Relaxed structures: Cd3Zn2Te5

A uniaxial stress strained Cd3Zn2Te5 along [11-20]. Positive strain is tensile. Indices refer to the conventional cell of the ordered crystal (R3m). On the cubic axes of the simpler crystal in which Zn and Cd aren't told apart, [11-20] is of the type <110>. The atoms and the rest of the lattice relaxed, so that the only stress is the imposed one.

Cd3Zn2Te5 (R3m), relaxed in HSE06:
{"group": "R3m", "cell": {"a": 4.516, "c": 55.655}, "sites": [["Cd", "3a", 0, 0, 0.3996], ["Cd", "3a", 0, 0, 0.8025], ["Cd", "3a", 0, 0, 0.9967], ["Te", "3a", 0, 0, 0.1545], ["Te", "3a", 0, 0, 0.3488], ["Te", "3a", 0, 0, 0.55], ["Te", "3a", 0, 0, 0.7517], ["Te", "3a", 0, 0, 0.9458], ["Zn", "3a", 0, 0, 0.2023], ["Zn", "3a", 0, 0, 0.598]]}

Cd3Zn2Te5 (R3m), relaxed in HSEsol:
{"group": "R3m", "cell": {"a": 4.457, "c": 54.944}, "sites": [["Cd", "3a", 0, 0, 0.0034], ["Cd", "3a", 0, 0, 0.1975], ["Cd", "3a", 0, 0, 0.6004], ["Te", "3a", 0, 0, 0.0543], ["Te", "3a", 0, 0, 0.2483], ["Te", "3a", 0, 0, 0.45], ["Te", "3a", 0, 0, 0.6512], ["Te", "3a", 0, 0, 0.8454], ["Zn", "3a", 0, 0, 0.402], ["Zn", "3a", 0, 0, 0.7976]]}

Cd3Zn2Te5 (R3m), -1.5% uniaxial strain along [11-20], relaxed in HSE06:
{"group": "Cm", "cell": {"a": 7.868, "b": 4.448, "c": 18.814, "beta": 98.46}, "sites": [["Cd", "2a", 0.3039, 0.5, 0.4072], ["Cd", "2a", 0.4008, 0, 0.1986], ["Cd", "2a", 0.4979, 0.5, 0.9897], ["Te", "2a", 0.0492, 0.5, 0.6504], ["Te", "2a", 0.1539, 0, 0.4639], ["Te", "2a", 0.251, 0.5, 0.2555], ["Te", "2a", 0.3481, 0, 0.0468], ["Te", "2a", 0.4448, 0.5, 0.8375], ["Zn", "2a", 0.0979, 0.5, 0.7936], ["Zn", "2a", 0.2025, 0, 0.6068]]}

Cd3Zn2Te5 (R3m), -1.5% uniaxial strain along [11-20], relaxed in PBEsol:
{"group": "Cm", "cell": {"a": 7.776, "b": 4.395, "c": 18.596, "beta": 98.47}, "sites": [["Cd", "2a", 0.304, 0.5, 0.4074], ["Cd", "2a", 0.4008, 0, 0.1983], ["Cd", "2a", 0.4977, 0.5, 0.989], ["Te", "2a", 0.0491, 0.5, 0.6504], ["Te", "2a", 0.1542, 0, 0.4647], ["Te", "2a", 0.251, 0.5, 0.2558], ["Te", "2a", 0.348, 0, 0.0466], ["Te", "2a", 0.4444, 0.5, 0.8368], ["Zn", "2a", 0.0979, 0.5, 0.7936], ["Zn", "2a", 0.2028, 0, 0.6074]]}

Cd3Zn2Te5 (R3m), -1.5% uniaxial strain along [11-20], relaxed in r2SCAN:
{"group": "Cm", "cell": {"a": 7.846, "b": 4.435, "c": 18.786, "beta": 98.47}, "sites": [["Cd", "2a", 0.0023, 0, 0.0112], ["Cd", "2a", 0.0992, 0.5, 0.8017], ["Cd", "2a", 0.1959, 0, 0.5923], ["Te", "2a", 0.0555, 0, 0.1633], ["Te", "2a", 0.1518, 0.5, 0.9534], ["Te", "2a", 0.2488, 0, 0.744], ["Te", "2a", 0.3457, 0.5, 0.535], ["Te", "2a", 0.4509, 0, 0.3495], ["Zn", "2a", 0.2975, 0.5, 0.3927], ["Zn", "2a", 0.4023, 0, 0.2068]]}

Cd3Zn2Te5 (R3m), -1.5% uniaxial strain along [11-20], relaxed in HSEsol:
{"group": "Cm", "cell": {"a": 7.767, "b": 4.39, "c": 18.576, "beta": 98.47}, "sites": [["Cd", "2a", 0.3039, 0.5, 0.4072], ["Cd", "2a", 0.4009, 0, 0.1984], ["Cd", "2a", 0.4979, 0.5, 0.9895], ["Te", "2a", 0.0491, 0.5, 0.6504], ["Te", "2a", 0.1539, 0, 0.4641], ["Te", "2a", 0.251, 0.5, 0.2555], ["Te", "2a", 0.3481, 0, 0.0468], ["Te", "2a", 0.4446, 0.5, 0.8374], ["Zn", "2a", 0.098, 0.5, 0.7937], ["Zn", "2a", 0.2026, 0, 0.607]]}

Cd3Zn2Te5 (R3m), +1.5% uniaxial strain along [11-20], relaxed in HSE06:
{"group": "Cm", "cell": {"a": 7.776, "b": 4.584, "c": 18.654, "beta": 97.52}, "sites": [["Cd", "2a", 0.3012, 0.5, 0.4078], ["Cd", "2a", 0.3984, 0, 0.1993], ["Cd", "2a", 0.4954, 0.5, 0.9906], ["Te", "2a", 0.0509, 0.5, 0.6499], ["Te", "2a", 0.1551, 0, 0.4631], ["Te", "2a", 0.2524, 0.5, 0.2548], ["Te", "2a", 0.3495, 0, 0.0463], ["Te", "2a", 0.4467, 0.5, 0.8373], ["Zn", "2a", 0.0981, 0.5, 0.7941], ["Zn", "2a", 0.2023, 0, 0.607]]}

Cd3Zn2Te5 (R3m), +1.5% uniaxial strain along [11-20], relaxed in PBEsol:
{"group": "Cm", "cell": {"a": 7.681, "b": 4.529, "c": 18.431, "beta": 97.5}, "sites": [["Cd", "2a", 0.3011, 0.5, 0.408], ["Cd", "2a", 0.3984, 0, 0.199], ["Cd", "2a", 0.4953, 0.5, 0.9899], ["Te", "2a", 0.0509, 0.5, 0.6499], ["Te", "2a", 0.1553, 0, 0.4638], ["Te", "2a", 0.2526, 0.5, 0.2551], ["Te", "2a", 0.3496, 0, 0.0461], ["Te", "2a", 0.4466, 0.5, 0.8365], ["Zn", "2a", 0.098, 0.5, 0.7941], ["Zn", "2a", 0.2023, 0, 0.6076]]}

Cd3Zn2Te5 (R3m), +1.5% uniaxial strain along [11-20], relaxed in r2SCAN:
{"group": "Cm", "cell": {"a": 7.751, "b": 4.57, "c": 18.624, "beta": 97.49}, "sites": [["Cd", "2a", 0.3012, 0.5, 0.4082], ["Cd", "2a", 0.3983, 0, 0.199], ["Cd", "2a", 0.4951, 0.5, 0.9897], ["Te", "2a", 0.051, 0.5, 0.65], ["Te", "2a", 0.1554, 0, 0.4642], ["Te", "2a", 0.2526, 0.5, 0.2553], ["Te", "2a", 0.3494, 0, 0.0461], ["Te", "2a", 0.4465, 0.5, 0.8364], ["Zn", "2a", 0.098, 0.5, 0.7936], ["Zn", "2a", 0.2025, 0, 0.6075]]}

Cd3Zn2Te5 (R3m), +1.5% uniaxial strain along [11-20], relaxed in HSEsol:
{"group": "Cm", "cell": {"a": 7.673, "b": 4.524, "c": 18.413, "beta": 97.51}, "sites": [["Cd", "2a", 0.3011, 0.5, 0.4078], ["Cd", "2a", 0.3984, 0, 0.1992], ["Cd", "2a", 0.4954, 0.5, 0.9903], ["Te", "2a", 0.051, 0.5, 0.6498], ["Te", "2a", 0.1551, 0, 0.4632], ["Te", "2a", 0.2525, 0.5, 0.2549], ["Te", "2a", 0.3495, 0, 0.0463], ["Te", "2a", 0.4468, 0.5, 0.8371], ["Zn", "2a", 0.098, 0.5, 0.7942], ["Zn", "2a", 0.2022, 0, 0.6073]]}

Cd3Zn2Te5 (R3m), +3% uniaxial strain along [11-20], relaxed in HSE06:
{"group": "Cm", "cell": {"a": 7.728, "b": 4.652, "c": 18.573, "beta": 97.02}, "sites": [["Cd", "2a", 0.2999, 0.5, 0.408], ["Cd", "2a", 0.3972, 0, 0.1996], ["Cd", "2a", 0.4941, 0.5, 0.991], ["Te", "2a", 0.0518, 0.5, 0.6496], ["Te", "2a", 0.1557, 0, 0.4627], ["Te", "2a", 0.2531, 0.5, 0.2545], ["Te", "2a", 0.35, 0, 0.0461], ["Te", "2a", 0.4476, 0.5, 0.8371], ["Zn", "2a", 0.0983, 0.5, 0.7943], ["Zn", "2a", 0.2024, 0, 0.6071]]}

Cd3Zn2Te5 (R3m), +3% uniaxial strain along [11-20], relaxed in PBEsol:
{"group": "Cm", "cell": {"a": 7.631, "b": 4.596, "c": 18.347, "beta": 96.96}, "sites": [["Cd", "2a", 0.2996, 0.5, 0.4083], ["Cd", "2a", 0.3973, 0, 0.1994], ["Cd", "2a", 0.4941, 0.5, 0.9903], ["Te", "2a", 0.0517, 0.5, 0.6496], ["Te", "2a", 0.1558, 0, 0.4634], ["Te", "2a", 0.2535, 0.5, 0.2548], ["Te", "2a", 0.3503, 0, 0.0459], ["Te", "2a", 0.4476, 0.5, 0.8364], ["Zn", "2a", 0.0981, 0.5, 0.7943], ["Zn", "2a", 0.2021, 0, 0.6077]]}

Cd3Zn2Te5 (R3m), +3% uniaxial strain along [11-20], relaxed in r2SCAN:
{"group": "Cm", "cell": {"a": 7.703, "b": 4.638, "c": 18.541, "beta": 96.95}, "sites": [["Cd", "2a", 0.2998, 0.5, 0.4084], ["Cd", "2a", 0.3971, 0, 0.1994], ["Cd", "2a", 0.4937, 0.5, 0.9901], ["Te", "2a", 0.0519, 0.5, 0.6497], ["Te", "2a", 0.156, 0, 0.4637], ["Te", "2a", 0.2533, 0.5, 0.255], ["Te", "2a", 0.3499, 0, 0.0459], ["Te", "2a", 0.4474, 0.5, 0.8363], ["Zn", "2a", 0.0982, 0.5, 0.7938], ["Zn", "2a", 0.2026, 0, 0.6075]]}

Cd3Zn2Te5 (R3m), +3% uniaxial strain along [11-20], relaxed in HSEsol:
{"group": "Cm", "cell": {"a": 7.625, "b": 4.591, "c": 18.331, "beta": 96.98}, "sites": [["Cd", "2a", 0.2997, 0.5, 0.408], ["Cd", "2a", 0.3971, 0, 0.1995], ["Cd", "2a", 0.4941, 0.5, 0.9908], ["Te", "2a", 0.0519, 0.5, 0.6496], ["Te", "2a", 0.1557, 0, 0.4628], ["Te", "2a", 0.2532, 0.5, 0.2546], ["Te", "2a", 0.3502, 0, 0.046], ["Te", "2a", 0.4478, 0.5, 0.8369], ["Zn", "2a", 0.0982, 0.5, 0.7944], ["Zn", "2a", 0.2022, 0, 0.6073]]}

Cd3Zn2Te5 (R3m), +3% uniaxial strain along [11-20], other dimensions held, relaxed in HSE06:
{"group": "Cm", "cell": {"a": 7.822, "b": 4.652, "c": 18.734, "beta": 98.0}, "sites": [["Cd", "2a", 0.0049, 0, 0.0088], ["Cd", "2a", 0.1028, 0.5, 0.8003], ["Cd", "2a", 0.201, 0, 0.592], ["Te", "2a", 0.0516, 0, 0.1626], ["Te", "2a", 0.1493, 0.5, 0.9538], ["Te", "2a", 0.2472, 0, 0.7455], ["Te", "2a", 0.3455, 0.5, 0.5375], ["Te", "2a", 0.4487, 0, 0.3503], ["Zn", "2a", 0.2981, 0.5, 0.3933], ["Zn", "2a", 0.4009, 0, 0.2059]]}

Cd3Zn2Te5 (R3m), +3% uniaxial strain along [11-20], other dimensions held, relaxed in PBEsol:
{"group": "Cm", "cell": {"a": 7.729, "b": 4.596, "c": 18.514, "beta": 98.0}, "sites": [["Cd", "2a", 0.005, 0, 0.0095], ["Cd", "2a", 0.1026, 0.5, 0.8005], ["Cd", "2a", 0.2012, 0, 0.5918], ["Te", "2a", 0.0517, 0, 0.1633], ["Te", "2a", 0.1491, 0.5, 0.954], ["Te", "2a", 0.2468, 0, 0.7453], ["Te", "2a", 0.3453, 0.5, 0.5368], ["Te", "2a", 0.4488, 0, 0.3503], ["Zn", "2a", 0.2983, 0.5, 0.3927], ["Zn", "2a", 0.4012, 0, 0.2059]]}

Cd3Zn2Te5 (R3m), +3% uniaxial strain along [11-20], other dimensions held, relaxed in r2SCAN:
{"group": "Cm", "cell": {"a": 7.799, "b": 4.638, "c": 18.705, "beta": 97.99}, "sites": [["Cd", "2a", 0.0051, 0, 0.0096], ["Cd", "2a", 0.1029, 0.5, 0.8005], ["Cd", "2a", 0.2014, 0, 0.5916], ["Te", "2a", 0.0516, 0, 0.1635], ["Te", "2a", 0.1491, 0.5, 0.954], ["Te", "2a", 0.247, 0, 0.745], ["Te", "2a", 0.3455, 0.5, 0.5364], ["Te", "2a", 0.4487, 0, 0.3502], ["Zn", "2a", 0.2979, 0.5, 0.3928], ["Zn", "2a", 0.4007, 0, 0.2063]]}

Cd3Zn2Te5 (R3m), +3% uniaxial strain along [11-20], other dimensions held, relaxed in HSEsol:
{"group": "Cm", "cell": {"a": 7.72, "b": 4.591, "c": 18.494, "beta": 98.0}, "sites": [["Cd", "2a", 0.0049, 0, 0.009], ["Cd", "2a", 0.1029, 0.5, 0.8004], ["Cd", "2a", 0.2013, 0, 0.592], ["Te", "2a", 0.0514, 0, 0.1628], ["Te", "2a", 0.1491, 0.5, 0.9539], ["Te", "2a", 0.2471, 0, 0.7455], ["Te", "2a", 0.3455, 0.5, 0.5374], ["Te", "2a", 0.4486, 0, 0.3504], ["Zn", "2a", 0.2982, 0.5, 0.393], ["Zn", "2a", 0.401, 0, 0.2057]]}
